Relaxed structures from a DFT study of C on Sc's site in Sc2O3 (Ia-3)

They can include metastable forms and reference structures, such as a clean host or a free molecule. Learned potentials proposed many of the starting structures, and made any amorphous part.

A periodic cell (CO48Sc31, charge -1), relaxed in HSE06:
80
Lattice="0 0 -9.8336 0 9.8336 0 9.8336 0 0" pbc="T T T"
Sc 4.935 4.931 -9.817
Sc 7.386 7.042 -9.817
Sc 2.569 7.725 -9.83
Sc 4.893 9.826 -9.771
O 3.696 1.436 -9.123
O 6.304 3.627 -8.905
O 8.528 8.555 -8.88
O 1.398 6.305 -8.849
O 8.882 1.421 -8.582
O 0.933 3.578 -8.571
O 4.047 8.322 -8.641
O 3.613 4.017 -8.457
O 5.907 6.295 -8.536
O 6.241 0.935 -8.439
O 8.573 5.864 -8.424
O 1.299 9.202 -8.303
Sc 4.86 2.398 -7.743
Sc 9.827 7.34 -7.64
Sc 2.11 4.912 -7.376
Sc 7.002 4.927 -7.377
Sc 7.732 9.832 -7.379
Sc 9.786 2.528 -7.098
Sc 4.864 7.451 -7.013
C 1.346 9.402 -7.029
O 1.302 0.798 -6.632
O 8.555 3.98 -6.321
O 3.604 5.83 -6.309
O 6.22 8.926 -6.326
O 5.9 3.551 -6.223
O 0.912 6.228 -6.188
O 8.785 8.376 -6.188
O 4.044 1.529 -6.111
O 8.534 1.273 -5.886
O 1.379 3.53 -5.895
O 6.29 6.218 -5.853
O 3.721 8.405 -5.618
Sc 4.897 0.028 -4.988
Sc 2.565 2.124 -4.921
Sc 7.38 2.795 -4.937
Sc 0.014 4.893 -4.896
Sc 4.926 4.919 -4.942
Sc 2.483 7.041 -4.937
Sc 7.329 7.707 -4.901
Sc 0.023 9.7 -4.918
O 6.349 1.302 -3.981
O 3.529 3.63 -3.983
O 8.459 6.196 -3.96
O 1.4 8.514 -3.906
O 0.956 1.35 -3.722
O 8.894 3.516 -3.637
O 4.002 6.279 -3.609
O 5.895 8.463 -3.605
O 3.645 0.963 -3.495
O 6.225 3.977 -3.542
O 1.295 5.847 -3.52
O 8.579 8.882 -3.525
Sc 4.949 2.454 -2.804
Sc 0.019 7.36 -2.78
Sc 2.135 0.008 -2.46
Sc 7.021 0.005 -2.47
Sc 2.841 4.931 -2.467
Sc 7.725 4.918 -2.46
Sc 0.028 2.474 -2.152
Sc 4.949 7.394 -2.12
O 8.562 0.966 -1.424
O 1.3 4 -1.414
O 6.227 5.866 -1.384
O 3.648 8.889 -1.42
O 5.901 1.392 -1.314
O 4.01 3.576 -1.321
O 8.9 6.315 -1.281
O 0.957 8.466 -1.215
O 1.383 1.321 -0.996
O 8.473 3.639 -0.954
O 3.534 6.221 -0.942
O 6.355 8.546 -0.941
Sc 9.797 0.073 -0.083
Sc 7.348 2.131 -0.014
Sc 2.507 2.822 -0.02
Sc 0.021 4.947 -0.017

A periodic cell (CO48Sc31, charge -1), relaxed in DD-RSH-CAM:
80
Lattice="0 0 -9.8336 0 9.8336 0 9.8336 0 0" pbc="T T T"
Sc 4.937 4.932 -9.816
Sc 7.382 7.041 -9.819
Sc 2.573 7.719 -9.831
Sc 4.897 9.827 -9.771
O 3.716 1.453 -9.139
O 6.3 3.624 -8.904
O 8.526 8.548 -8.878
O 1.391 6.308 -8.848
O 8.878 1.418 -8.58
O 0.935 3.583 -8.569
O 4.055 8.314 -8.65
O 3.609 4.019 -8.464
O 5.911 6.286 -8.533
O 6.247 0.935 -8.442
O 8.568 5.863 -8.435
O 1.273 9.201 -8.312
Sc 4.864 2.398 -7.743
Sc 9.817 7.33 -7.637
Sc 2.111 4.912 -7.377
Sc 7.002 4.926 -7.379
Sc 7.731 9.83 -7.378
Sc 9.783 2.53 -7.099
Sc 4.866 7.45 -7.013
C 1.336 9.393 -7.044
O 1.278 0.774 -6.632
O 8.553 3.978 -6.315
O 3.599 5.829 -6.301
O 6.225 8.925 -6.32
O 5.904 3.562 -6.226
O 0.913 6.218 -6.189
O 8.791 8.385 -6.186
O 4.056 1.539 -6.099
O 8.535 1.28 -5.887
O 1.375 3.519 -5.898
O 6.288 6.222 -5.855
O 3.739 8.392 -5.605
Sc 4.901 0.025 -4.983
Sc 2.576 2.132 -4.917
Sc 7.376 2.798 -4.936
Sc 0.013 4.893 -4.894
Sc 4.928 4.921 -4.941
Sc 2.486 7.045 -4.934
Sc 7.328 7.711 -4.905
Sc 0.007 9.713 -4.904
O 6.346 1.305 -3.976
O 3.537 3.631 -3.979
O 8.464 6.201 -3.96
O 1.388 8.515 -3.907
O 0.962 1.349 -3.719
O 8.892 3.522 -3.635
O 4.003 6.27 -3.604
O 5.902 8.466 -3.599
O 3.644 0.968 -3.497
O 6.23 3.977 -3.546
O 1.301 5.849 -3.527
O 8.575 8.877 -3.526
Sc 4.953 2.458 -2.803
Sc 0.019 7.357 -2.779
Sc 2.138 0.008 -2.461
Sc 7.023 0.006 -2.467
Sc 2.843 4.932 -2.467
Sc 7.727 4.918 -2.46
Sc 0.024 2.478 -2.148
Sc 4.945 7.393 -2.12
O 8.559 0.972 -1.42
O 1.306 3.998 -1.409
O 6.231 5.869 -1.382
O 3.644 8.888 -1.415
O 5.906 1.389 -1.319
O 4.011 3.585 -1.326
O 8.897 6.309 -1.285
O 0.961 8.474 -1.218
O 1.375 1.323 -0.999
O 8.473 3.635 -0.956
O 3.54 6.221 -0.944
O 6.347 8.543 -0.947
Sc 9.789 0.073 -0.081
Sc 7.344 2.129 -0.013
Sc 2.513 2.822 -0.027
Sc 0.018 4.943 -0.019
